Relaxed structures: Sr2Au3Ge

In Sr2Au3Ge, every Ge atom was replaced by Si or Pb. Each began in the structure of Sr2Au3Ge, and the atoms and the lattice relaxed within its symmetry.

Sr2Au3Ge (R-3m), relaxed in r2SCAN (our DFT code):
{"group": "R-3m", "cell": {"a": 5.87, "c": 13.665}, "sites": [["Au", "9d", 0, 0.5, 0.5], ["Ge", "3a", 0, 0, 0], ["Sr", "6c", 0, 0, 0.3734]]}

Sr2Au3Ge (R-3m), relaxed in r2SCAN+rVV10 (our DFT code):
{"group": "R-3m", "cell": {"a": 5.829, "c": 13.596}, "sites": [["Au", "9d", 0, 0.5, 0.5], ["Ge", "3a", 0, 0, 0], ["Sr", "6c", 0, 0, 0.3737]]}

Sr2Au3Ge (R-3m), relaxed in r2SCAN-L (VASP):
{"group": "R-3m", "cell": {"a": 5.907, "c": 13.799}, "sites": [["Au", "9d", 0, 0.5, 0.5], ["Ge", "3a", 0, 0, 0], ["Sr", "6c", 0, 0, 0.3731]]}

Sr2Au3Ge (R-3m), relaxed in HISS (our DFT code):
{"group": "R-3m", "cell": {"a": 5.848, "c": 13.9}, "sites": [["Au", "9d", 0, 0.5, 0.5], ["Ge", "3a", 0, 0, 0], ["Sr", "6c", 0, 0, 0.3732]]}

Sr2Au3Ge (R-3m), relaxed in optB88-vdW (CP2K):
{"group": "R-3m", "cell": {"a": 5.928, "c": 13.803}, "sites": [["Au", "9d", 0, 0.5, 0.5], ["Ge", "3a", 0, 0, 0], ["Sr", "6c", 0, 0, 0.3736]]}

Sr2Au3Si (R-3m), unstable to distortion according to a learned potential, relaxed in PBEsol (our DFT code):
{"group": "R-3m", "cell": {"a": 5.817, "c": 13.083}, "sites": [["Au", "9d", 0, 0.5, 0.5], ["Si", "3a", 0, 0, 0], ["Sr", "6c", 0, 0, 0.3736]]}

Sr2Au3Si (R-3m), unstable to distortion according to a learned potential, relaxed in r2SCAN+rVV10 (our DFT code):
{"group": "R-3m", "cell": {"a": 5.85, "c": 13.119}, "sites": [["Au", "9d", 0, 0.5, 0.5], ["Si", "3a", 0, 0, 0], ["Sr", "6c", 0, 0, 0.3736]]}

Sr2Au3Si (R-3m), unstable to distortion according to a learned potential, relaxed in r2SCAN-L (VASP):
{"group": "R-3m", "cell": {"a": 5.915, "c": 13.377}, "sites": [["Au", "9d", 0, 0.5, 0.5], ["Si", "3a", 0, 0, 0], ["Sr", "6c", 0, 0, 0.3726]]}

Sr2Au3Si (R-3m), unstable to distortion according to a learned potential, relaxed in HSE06 (our DFT code):
{"group": "R-3m", "cell": {"a": 5.863, "c": 13.435}, "sites": [["Au", "9d", 0, 0.5, 0.5], ["Si", "3a", 0, 0, 0], ["Sr", "6c", 0, 0, 0.3729]]}

Sr2Au3Si (R-3m), unstable to distortion according to a learned potential, relaxed in HISS (our DFT code):
{"group": "R-3m", "cell": {"a": 5.853, "c": 13.418}, "sites": [["Au", "9d", 0, 0.5, 0.5], ["Si", "3a", 0, 0, 0], ["Sr", "6c", 0, 0, 0.373]]}

Sr2Au3Si (R-3m), unstable to distortion according to a learned potential, relaxed in optB88-vdW (CP2K):
{"group": "R-3m", "cell": {"a": 5.919, "c": 13.336}, "sites": [["Au", "9d", 0, 0.5, 0.5], ["Si", "3a", 0, 0, 0], ["Sr", "6c", 0, 0, 0.3731]]}

Sr2Au3Pb (R-3m), relaxed in PBEsol (our DFT code):
{"group": "R-3m", "cell": {"a": 5.894, "c": 14.44}, "sites": [["Au", "9d", 0, 0.5, 0.5], ["Pb", "3a", 0, 0, 0], ["Sr", "6c", 0, 0, 0.3769]]}

Sr2Au3Pb (R-3m), relaxed in r2SCAN+rVV10 (our DFT code):
{"group": "R-3m", "cell": {"a": 5.928, "c": 14.462}, "sites": [["Au", "9d", 0, 0.5, 0.5], ["Pb", "3a", 0, 0, 0], ["Sr", "6c", 0, 0, 0.3765]]}

Sr2Au3Pb (R-3m), relaxed in r2SCAN-L (VASP):
{"group": "R-3m", "cell": {"a": 6.028, "c": 14.651}, "sites": [["Au", "9d", 0, 0.5, 0.5], ["Pb", "3a", 0, 0, 0], ["Sr", "6c", 0, 0, 0.3758]]}

Sr2Au3Pb (R-3m), relaxed in HSE06 (our DFT code):
{"group": "R-3m", "cell": {"a": 5.981, "c": 14.708}, "sites": [["Au", "9d", 0, 0.5, 0.5], ["Pb", "3a", 0, 0, 0], ["Sr", "6c", 0, 0, 0.3761]]}

Sr2Au3Pb (R-3m), relaxed in HISS (our DFT code):
{"group": "R-3m", "cell": {"a": 5.971, "c": 14.702}, "sites": [["Au", "9d", 0, 0.5, 0.5], ["Pb", "3a", 0, 0, 0], ["Sr", "6c", 0, 0, 0.376]]}

Sr2Au3Pb (R-3m), relaxed in optB88-vdW (CP2K):
{"group": "R-3m", "cell": {"a": 6.031, "c": 14.761}, "sites": [["Au", "9d", 0, 0.5, 0.5], ["Pb", "3a", 0, 0, 0], ["Sr", "6c", 0, 0, 0.3771]]}

Sr2Au3Pb (R-3m), held on the lattice of Sr2Au3Ge, relaxed in r2SCAN (our DFT code):
{"group": "R-3m", "cell": {"a": 5.87, "c": 13.665}, "sites": [["Au", "9d", 0, 0.5, 0.5], ["Pb", "3a", 0, 0, 0], ["Sr", "6c", 0, 0, 0.3752]]}

Sr2Au3Pb (R-3m), held on the lattice of Sr2Au3Ge, relaxed in PBEsol (our DFT code):
{"group": "R-3m", "cell": {"a": 5.802, "c": 13.543}, "sites": [["Au", "9d", 0, 0.5, 0.5], ["Pb", "3a", 0, 0, 0], ["Sr", "6c", 0, 0, 0.3756]]}

Sr2Au3Pb (R-3m), held on the lattice of Sr2Au3Ge, relaxed in r2SCAN+rVV10 (our DFT code):
{"group": "R-3m", "cell": {"a": 5.828, "c": 13.597}, "sites": [["Au", "9d", 0, 0.5, 0.5], ["Pb", "3a", 0, 0, 0], ["Sr", "6c", 0, 0, 0.3755]]}

Sr2Au3Pb (R-3m), held on the lattice of Sr2Au3Ge, relaxed in r2SCAN-L (VASP):
{"group": "R-3m", "cell": {"a": 5.907, "c": 13.799}, "sites": [["Au", "9d", 0, 0.5, 0.5], ["Pb", "3a", 0, 0, 0], ["Sr", "6c", 0, 0, 0.3749]]}

Sr2Au3Pb (R-3m), held on the lattice of Sr2Au3Ge, relaxed in HSE06 (our DFT code):
{"group": "R-3m", "cell": {"a": 5.861, "c": 13.89}, "sites": [["Au", "9d", 0, 0.5, 0.5], ["Pb", "3a", 0, 0, 0], ["Sr", "6c", 0, 0, 0.3752]]}

Sr2Au3Pb (R-3m), held on the lattice of Sr2Au3Ge, relaxed in HISS (our DFT code):
{"group": "R-3m", "cell": {"a": 5.848, "c": 13.898}, "sites": [["Au", "9d", 0, 0.5, 0.5], ["Pb", "3a", 0, 0, 0], ["Sr", "6c", 0, 0, 0.3753]]}

Sr2Au3Pb (R-3m), held on the lattice of Sr2Au3Ge, relaxed in optB88-vdW (CP2K):
{"group": "R-3m", "cell": {"a": 5.928, "c": 13.804}, "sites": [["Au", "9d", 0, 0.5, 0.5], ["Pb", "3a", 0, 0, 0], ["Sr", "6c", 0, 0, 0.3756]]}
